Crystal record: CaMgAu2 (P4/mmm)

The starting structure is a calculated one from the Alexandria database (agm003191308).

Method
r2SCAN: meta-GGA DFT (our DFT code), gave the structure
HSE06: hybrid DFT (our DFT code), relaxed for itself

Computing times, on virtual CPUs of a shared AMD EPYC server
Method | k-points | One run
r2SCAN (our DFT code) | 11×11×5 | 20 s on 1 CPU
r2SCAN (VASP) | 11×11×5 | not given
MS-B86bl (VASP) | 11×11×5 | not given
r2SCAN+SOC (our DFT code) | 11×11×5 | 49 s on 1 CPU
HSE06 (our DFT code) | 9×9×4 | 56 s on 2 CPUs
One run is the wall time to compute the 4-atom cell from scratch, at fixed geometry with those k-points, plus any analysis of its bands, orbitals and charges, which differs between methods.

The plasma energy is the unscreened one, from the bands' slopes on the Fermi surface, which was sampled on a fine grid of its own, and not on the k-mesh. It is not the plasmon's energy, which is shifted by transitions between bands. Among metals that have been measured, Drude fits to optical data mostly come within 10% of such values for simple and noble metals. They are up to about 40% lower for transition metals and their compounds, and lower still for strongly correlated ones. The mean over directions is a root mean square. Spin-orbit coupling can matter with Au: in tests on metals with 5d elements, it lowered the plasma energy by 5% typically and 17% at most. The product ρλ of resistivity and mean free path follows from the Fermi surface alone, which was sampled on a fine grid of its own, and not on the k-mesh. It assumes one mean free path λ for all electrons, and gives neither ρ nor λ by itself. The smaller it is, the less resistivity a thin film's or wire's surfaces add. As a guide to real films it is rough: among metals that have been measured, fits to resistivity against thickness match it for some, and are larger for most, at times tenfold. The mean over directions is a harmonic one. Spin-orbit coupling can matter with Au: in tests on W and Pt, it raised ρλ by 10 to 25%. HSE06 tends to make a metal's bands too wide and its moments too large, so a GGA is often nearer to measurement.

Structure
data_CaMgAu2
_symmetry_space_group_name_H-M 'P4/mmm'
_symmetry_Int_Tables_number 123
_cell_length_a 3.456
_cell_length_b 3.456
_cell_length_c 6.876
_cell_angle_alpha 90
_cell_angle_beta 90
_cell_angle_gamma 90
loop_
_atom_site_label
_atom_site_fract_x
_atom_site_fract_y
_atom_site_fract_z
Mg1 0 0 0.5
Ca1 0 0 0
Au1 0.5 0.5 0.2834

Properties
Property | r2SCAN | HSE06
Formation energy (eV/atom) | −0.706 | −0.638
Volume per atom (Å³) | 20.53 | 21.01
Drude plasma energy (mean over directions), in eV | 7.13 | n/a
Resistivity times mean free path, ρλ (mean over directions), in 10⁻¹⁶ Ω m² | 10.1 | n/a

It has no band gap in r2SCAN. It has none in HSE06 either.

Stability
At 0 K, PBEsol in our DFT code finds an imaginary vibration in a supercell of 128 atoms, which may only come from too few k-points, though local-orbital AM05 in the program SIESTA finds no imaginary vibration at the zone centre.